Relaxed structures: Nb3CN2

One point defect at a time was put into Nb3CN2: N-on-C antisite; Nb vacancy (next to 1 C and 5 N). The perfect cell has 24 atoms. Its lattice was held, and the atoms relaxed.

Nb3CN2 (Cmc21), relaxed in r2SCAN:
{"group": "Cmc2_1", "cell": {"a": 3.014, "b": 15.647, "c": 5.504}, "sites": [["C", "4a", 0, 0.1657, 0.5001], ["N", "4a", 0, 0.1655, 0.0008], ["N", "4a", 0, 0.4999, 0.999], ["Nb", "4a", 0, 0.0558, 0.2513], ["Nb", "4a", 0, 0.2783, 0.7547], ["Nb", "4a", 0, 0.3889, 0.244]]}

Nb3CN2 (Cmc21), relaxed in PBEsol:
{"group": "Cmc2_1", "cell": {"a": 2.999, "b": 15.56, "c": 5.449}, "sites": [["C", "4a", 0, 0.1658, 0.5], ["N", "4a", 0, 0.1658, 0.0007], ["N", "4a", 0, 0.4998, 0.9992], ["Nb", "4a", 0, 0.0556, 0.2512], ["Nb", "4a", 0, 0.2781, 0.7538], ["Nb", "4a", 0, 0.389, 0.245]]}

A neutral N-on-C antisite in Nb3CN2 (Cmc21), 24-atom cell, relaxed in r2SCAN:
24
Lattice="6.0288 0 0 3.0144 0 -5.504 1.5072 7.8236 0" pbc="T T T"
N 6.022 2.599 -5.502
N 9.05 2.599 -5.501
C 7.536 5.23 -5.503
Nb 3.016 0.872 -4.122
Nb 6.028 0.87 -4.126
Nb 4.522 3.468 -4.094
Nb 7.537 3.472 -4.11
Nb 6.034 6.085 -4.146
Nb 9.04 6.085 -4.146
C 3.019 2.599 -2.752
C 6.024 2.6 -2.752
N 4.522 5.225 -2.752
N 6.036 7.815 -2.756
N 9.035 7.816 -2.757
N 7.536 5.241 -2.742
Nb 1.505 1.741 -1.409
Nb 4.523 1.741 -1.404
Nb 3.016 4.35 -1.364
Nb 6.025 4.35 -1.364
Nb 4.52 6.949 -1.364
Nb 7.535 6.956 -1.375
N 1.507 5.235 0
N 3.009 7.814 -0.004
N 6.034 7.815 -0.003

A neutral N-on-C antisite in Nb3CN2 (Cmc21), 24-atom cell, relaxed in PBEsol:
24
Lattice="5.9981 0 0 2.999 0 -5.4493 1.4995 7.7802 0" pbc="T T T"
N 5.992 2.586 -5.448
N 9.003 2.586 -5.447
C 7.498 5.201 -5.449
Nb 3.001 0.865 -4.081
Nb 5.998 0.864 -4.085
Nb 4.499 3.453 -4.059
Nb 7.499 3.455 -4.073
Nb 6.001 6.052 -4.102
Nb 8.996 6.052 -4.102
C 3.004 2.586 -2.725
C 5.993 2.587 -2.725
N 4.499 5.194 -2.725
N 7.497 5.209 -2.716
N 6.005 7.775 -2.728
N 8.99 7.775 -2.729
Nb 1.497 1.729 -1.389
Nb 4.499 1.729 -1.385
Nb 2.999 4.325 -1.353
Nb 5.996 4.325 -1.353
Nb 4.497 6.913 -1.352
Nb 7.497 6.917 -1.361
N 1.499 5.205 0
N 2.995 7.77 -0.003
N 6.002 7.771 -0.003

A neutral Nb vacancy (next to 1 C and 5 N) in Nb3CN2 (Cmc21), 24-atom cell, relaxed in r2SCAN:
23
Lattice="6.0288 0 0 3.0144 0 -5.504 1.5072 7.8236 0" pbc="T T T"
N 4.608 0.045 -5.469
N 7.451 0.041 -5.47
N 6.025 2.593 -5.5
C 4.522 5.198 -5.475
Nb 3.016 0.851 -4.189
Nb 6.027 6.094 -4.16
Nb 9.046 6.094 -4.161
Nb 6.031 0.835 -4.055
Nb 4.533 3.453 -4.092
Nb 7.531 3.46 -4.117
N 1.592 0.021 -2.787
N 4.44 0.018 -2.784
N 7.533 5.125 -2.801
C 3.013 2.591 -2.744
C 6.031 2.584 -2.725
N 4.523 5.26 -2.727
Nb 1.534 1.704 -1.428
Nb 4.485 1.691 -1.433
Nb 2.949 4.371 -1.337
Nb 6.088 4.367 -1.33
Nb 4.521 7.041 -1.343
N 6.032 2.597 -0.03
C 4.523 5.248 -0.024

A neutral Nb vacancy (next to 1 C and 5 N) in Nb3CN2 (Cmc21), 24-atom cell, relaxed in PBEsol:
23
Lattice="5.9981 0 0 2.999 0 -5.4493 1.4995 7.7802 0" pbc="T T T"
N 4.578 0.037 -5.412
N 7.419 0.032 -5.414
N 5.993 2.577 -5.44
C 4.5 5.178 -5.424
Nb 2.999 0.848 -4.148
Nb 4.506 3.438 -4.058
Nb 7.495 3.441 -4.08
Nb 5.998 6.062 -4.113
Nb 8.997 6.06 -4.113
Nb 6 0.836 -4.015
N 1.575 0.019 -2.759
N 4.424 0.016 -2.757
N 7.497 5.108 -2.774
C 2.997 2.574 -2.721
C 6 2.579 -2.701
N 4.499 5.223 -2.706
Nb 1.518 1.689 -1.404
Nb 4.472 1.684 -1.406
Nb 2.944 4.344 -1.332
Nb 6.05 4.35 -1.328
Nb 4.498 6.989 -1.336
N 6.002 2.589 -0.024
C 4.499 5.214 -0.02
